Cubic HgInI from first principles

The starting structure is a calculated one from the Alexandria database (agm001240606).

VASP relaxed the cell in HSE06, with PBE PAW potentials (In_d, I_GW, Hg), a 450 eV cutoff, Gaussian smearing of 0.02 eV, 25% exact exchange screened at 0.2 1/Å, and energies, forces and stresses corrected to twice the k-points along each axis by r2SCAN's change. That geometry also served for RPA@r2SCAN (VASP). A copy was also relaxed with r2SCAN (VASP).

Computing times, on virtual CPUs of a shared Intel Xeon server
Method | k-points | One run
HSE06 (VASP) | 4×4×4 | not given
r2SCAN (VASP) | 6×6×6 | not given
MS2 (GPAW) | 6×6×6 | 72 s on 2 CPUs
B1WC (VASP) | 3×3×3 | not given
RPA@r2SCAN (VASP) | n/a | not given
One run is the wall time to compute the 3-atom cell from scratch, at fixed geometry with those k-points, plus any analysis of its bands, orbitals and charges, which differs between methods. Semilocal runs correct the energies, forces and stresses of HSE06 (VASP) for a coarse k-mesh, and a single run's time leaves them out. The RPA's time for a cell covers about twenty starts of its program, on the primitive cell and several k-meshes, which count as one run.

Spin-orbit coupling is left out of the properties listed below, though the crystal holds Hg and I. The formation energy's elemental references include the I2 molecule. The RPA's numerical error is about 5 meV per atom in a crystal with a clear gap and 15 in one without, or at times three times that, so it doesn't resolve smaller differences.

The crystal is cubic, F-43m (No. 216), with a = 7.968 Å. Its sites are In 4c (1/4, 1/4, 1/4); I 4b (0, 0, 1/2); Hg 4a (0, 0, 0).

Property | HSE06 | r2SCAN | RPA@r2SCAN
Band gap (eV) | 1.99 | 1.77 | n/a
Formation energy (eV/atom) | −0.326 | −0.349 | −0.344
Volume per atom (Å³) | 42.16 | 40.68 | n/a
Harmonic-mean electron mass (m_e) | n/a | 0.363 | n/a

In HSE06 the gap is indirect; the valence edge is mainly Hg s and In s; the conduction edge is mainly In p and Hg p. LDA in the program GPAW disagrees on the band gap, giving 0.75 eV. VdW-DF2 in the program VASP disagrees on the volume per atom, giving 47.60 Å³.

At 0 K, PBEsol in the program Quantum ESPRESSO finds almost no stiffness against one strain, though r2SCAN finds no imaginary vibration at the zone centre.